Relaxed structures: GeTiSe3

Sheets with different numbers of (0001) layers were taken from layered GeTiSe3, stacked as in the bulk. Indices refer to the conventional cell of the ordered crystal (R-3). Each sheet stands free in vacuum, and its atoms and in-plane lattice relaxed.

GeTiSe3 (R-3), spin-polarized, relaxed in rVV10:
{"group": "R-3", "cell": {"a": 6.476, "c": 19.488}, "sites": [["Ge", "6c", 0, 0, 0.4377], ["Se", "18f", 0.0009, 0.6304, 0.4133], ["Ti", "6c", 0, 0, 0.1661]]}

A sheet of GeTiSe3 (R-3), 1 layer, spin-polarized, relaxed in r2SCAN+rVV10:
10
Lattice="6.3555 0 0 -3.1778 5.504 0 0 0 16.3805" pbc="T T F"
Se -0.851 1.835 6.518
Se 2.015 3.849 6.518
Se -1.163 5.324 6.518
Ge 3.178 1.835 7.011
Ti 0 0 8.19
Ti 0 3.669 8.19
Ge 3.178 1.835 9.37
Se 0.851 1.835 9.863
Se -2.015 3.849 9.863
Se 1.163 5.324 9.863

A sheet of GeTiSe3 (R-3), 1 layer, spin-polarized, relaxed in rVV10:
10
Lattice="6.4571 0 0 -3.2285 5.592 0 0 0 16.3805" pbc="T T F"
Se -0.838 1.864 6.491
Se 2.033 3.934 6.491
Se -1.195 5.386 6.491
Ge 3.229 1.864 6.98
Ti 0 0 8.19
Ti 0 3.728 8.19
Ge 3.229 1.864 9.401
Se 0.838 1.864 9.89
Se -2.033 3.934 9.89
Se 1.195 5.386 9.89

A sheet of GeTiSe3 (R-3), 2 layers, spin-polarized, relaxed in r2SCAN+rVV10:
20
Lattice="6.4991 0 0 -3.2496 5.6284 0 0 0 22.8767" pbc="T T F"
Se -1.034 1.884 6.667
Se 2.135 3.791 6.667
Se -1.101 5.582 6.667
Ge 3.25 1.876 7.729
Ti 0 0 8.127
Ti 0 3.752 8.18
Se 0.718 1.865 9.713
Se -1.993 4.074 9.713
Se 1.275 5.317 9.713
Ge 3.25 1.876 10.33
Ge 0 0 12.547
Se 2.532 0.011 13.164
Se 5.224 2.187 13.164
Se 1.993 3.43 13.164
Ti 3.25 1.876 14.749
Ti 0 3.752 14.697
Ge 0 0 15.147
Se 1.101 1.922 16.21
Se -2.135 3.714 16.21
Se 1.034 5.621 16.21

A sheet of GeTiSe3 (R-3), 2 layers, spin-polarized, relaxed in rVV10:
20
Lattice="6.6031 0 0 -3.3016 5.7185 0 0 0 22.8767" pbc="T T F"
Se -0.953 1.929 6.659
Se 2.108 3.928 6.659
Se -1.154 5.58 6.659
Ge 3.302 1.906 7.823
Ti 0 0 8.03
Ti 0 3.812 8.178
Se 0.891 1.886 9.699
Se -2.114 4.004 9.699
Se 1.223 5.547 9.699
Ge 3.302 1.906 10.96
Ge 0 0 11.916
Se 2.411 0.02 13.178
Se 5.38 2.078 13.178
Se 2.114 3.62 13.178
Ti 0 3.812 14.698
Ti 3.302 1.906 14.847
Ge 0 0 15.053
Se 1.154 2.045 16.218
Se -2.108 3.696 16.218
Se 0.953 5.696 16.218
